Relaxed structures: Co2NiCu2

A uniaxial stress strained Co2NiCu2 along [0001]. Positive strain is tensile. The atoms and the rest of the lattice relaxed, so that the only stress is the imposed one.

Co2NiCu2 (P3m1), -1.5% uniaxial strain along [0001], spin-polarized, relaxed in PBEsol (VASP):
{"group": "P3m1", "cell": {"a": 2.482, "c": 19.991}, "sites": [["Co", "1b", "1/3", "2/3", 0.4496], ["Co", "1b", "1/3", "2/3", 0.6427], ["Co", "1c", "2/3", "1/3", 0.1566], ["Co", "1c", "2/3", "1/3", 0.547], ["Cu", "1b", "1/3", "2/3", 0.0544], ["Cu", "1b", "1/3", "2/3", 0.8482], ["Cu", "1c", "2/3", "1/3", 0.7452], ["Cu", "1c", "2/3", "1/3", 0.9513], ["Ni", "1b", "1/3", "2/3", 0.2528], ["Ni", "1c", "2/3", "1/3", 0.3522]]}

Co2NiCu2 (P3m1), -0.75% uniaxial strain along [0001], spin-polarized, relaxed in PBEsol (VASP):
{"group": "P3m1", "cell": {"a": 2.477, "c": 20.143}, "sites": [["Co", "1b", "1/3", "2/3", 0.4496], ["Co", "1b", "1/3", "2/3", 0.6425], ["Co", "1c", "2/3", "1/3", 0.1567], ["Co", "1c", "2/3", "1/3", 0.5469], ["Cu", "1b", "1/3", "2/3", 0.0545], ["Cu", "1b", "1/3", "2/3", 0.8482], ["Cu", "1c", "2/3", "1/3", 0.745], ["Cu", "1c", "2/3", "1/3", 0.9513], ["Ni", "1b", "1/3", "2/3", 0.2529], ["Ni", "1c", "2/3", "1/3", 0.3523]]}

Co2NiCu2 (P3m1), +0.75% uniaxial strain along [0001], spin-polarized, relaxed in PBEsol (VASP):
{"group": "P3m1", "cell": {"a": 2.469, "c": 20.447}, "sites": [["Co", "1b", "1/3", "2/3", 0.4496], ["Co", "1b", "1/3", "2/3", 0.642], ["Co", "1c", "2/3", "1/3", 0.1572], ["Co", "1c", "2/3", "1/3", 0.5467], ["Cu", "1b", "1/3", "2/3", 0.0548], ["Cu", "1b", "1/3", "2/3", 0.848], ["Cu", "1c", "2/3", "1/3", 0.7446], ["Cu", "1c", "2/3", "1/3", 0.9514], ["Ni", "1b", "1/3", "2/3", 0.2532], ["Ni", "1c", "2/3", "1/3", 0.3525]]}

Co2NiCu2 (P3m1), +1.5% uniaxial strain along [0001], spin-polarized, relaxed in PBEsol (VASP):
{"group": "P3m1", "cell": {"a": 2.465, "c": 20.599}, "sites": [["Co", "1b", "1/3", "2/3", 0.4496], ["Co", "1b", "1/3", "2/3", 0.6417], ["Co", "1c", "2/3", "1/3", 0.1574], ["Co", "1c", "2/3", "1/3", 0.5465], ["Cu", "1b", "1/3", "2/3", 0.055], ["Cu", "1b", "1/3", "2/3", 0.8479], ["Cu", "1c", "2/3", "1/3", 0.7443], ["Cu", "1c", "2/3", "1/3", 0.9514], ["Ni", "1b", "1/3", "2/3", 0.2533], ["Ni", "1c", "2/3", "1/3", 0.3527]]}

Co2NiCu2 (P3m1), +1.5% uniaxial strain along [0001], other dimensions held, spin-polarized, relaxed in PBEsol (VASP):
{"group": "P3m1", "cell": {"a": 2.473, "c": 20.599}, "sites": [["Co", "1b", "1/3", "2/3", 0.4496], ["Co", "1b", "1/3", "2/3", 0.6416], ["Co", "1c", "2/3", "1/3", 0.1575], ["Co", "1c", "2/3", "1/3", 0.5465], ["Cu", "1b", "1/3", "2/3", 0.0551], ["Cu", "1b", "1/3", "2/3", 0.8479], ["Cu", "1c", "2/3", "1/3", 0.7443], ["Cu", "1c", "2/3", "1/3", 0.9515], ["Ni", "1b", "1/3", "2/3", 0.2534], ["Ni", "1c", "2/3", "1/3", 0.3527]]}
